Hexagonal Fe2GaC from first principles

This crystal was derived from Cr2GaC (P63/mmc) by replacing Cr by Fe.

Method
PBEsol: plane-wave DFT, gave the structure
HSE06: hybrid DFT, at the PBEsol geometry
PET-OMat-S: machine-learned potential, relaxed for itself

Computing times, on virtual CPUs of a shared AMD EPYC server
Method | k-points | One run
PBEsol | 14×14×2 | 2.3 min on 1 CPU
r2SCAN | 14×14×2 | 74 s on 2 CPUs
HSE06 | 13×13×2 | 1.7 min on 16 CPUs
PET-OMat-S | n/a | under 1 s on 1 CPU
PBEsol+DMFT (w2dynamics) | 14×14×4 | not given
One run is the wall time to compute the 16-atom cell from scratch, at fixed geometry with those k-points, plus any analysis of its bands, orbitals and charges, which differs between methods. DMFT's k-points and times are for primitive cells, which can have fewer atoms, and one run covers its bands and all the iterations of its loop.

The formation energy's elemental references include diamond-cubic C. HSE06 tends to make a metal's bands too wide and its moments too large, so a GGA is often nearer to measurement. The density of states is a broadened average over interpolated bands, and can be 20% or more from the value at the Fermi level itself. Bulk Fe2GaC was computed with one antiparallel order, which can lower its symmetry. At its relaxed geometry under PBEsol, the parallel order ends about 35 meV per magnetic atom higher, and no other order was tried. The k-mesh alone can make changes of about 3% in the density of states, so its trend here is hardly resolved.

Structure
The crystal is hexagonal (P-6m2). Its 16-atom cell in extended XYZ format, in Å:
16
Lattice="1.4206 0 2.4606 -2.8413 0 0 0 -23.5763 0" pbc="T T T"
C 0 -0.026 0
C 0 -5.869 0
C 0 -11.814 0
C 0 -17.657 0
Fe -1.421 -6.868 0.82
Fe 0 -4.932 1.64
Fe 0 -0.963 1.64
Fe -1.421 -10.814 0.82
Fe -1.421 -18.656 0.82
Fe 0 -16.72 1.64
Fe 0 -12.751 1.64
Fe -1.421 -22.602 0.82
Ga -1.421 -2.947 0.82
Ga 0 -8.841 1.64
Ga -1.421 -14.735 0.82
Ga 0 -20.629 1.64

Properties
Method | Formation energy (eV/atom) | Volume per atom (Å³) | Bulk modulus (GPa) | Density of states within 0.4 eV of E_F (states/eV per atom)
PBEsol | −0.127 | 10.30 | 206 | 0.68
HSE06 | n/a | n/a | n/a | 0.26
PET-OMat-S | −0.054 | 10.71 | 165 | n/a

It has no band gap in PBEsol, and the states at the Fermi level are mainly Fe d. It has none in HSE06 either. r2SCAN in a DFT program disagrees on the formation energy, giving 0.095 eV/atom. Dynamical mean-field theory (PBEsol+DMFT in w2dynamics; U = 6.6 eV and J = 0.82 eV on Fe d) describes the paramagnet at 600 K. Such results depend on U and J. The paramagnet is a metal whose quasiparticles are damped, so its mass enhancement is rough. It has a mass enhancement of 2.0 and unscreened d moments of up to 0.7 μB.

Stability
At 0 K, PBEsol finds no imaginary vibration at the zone centre.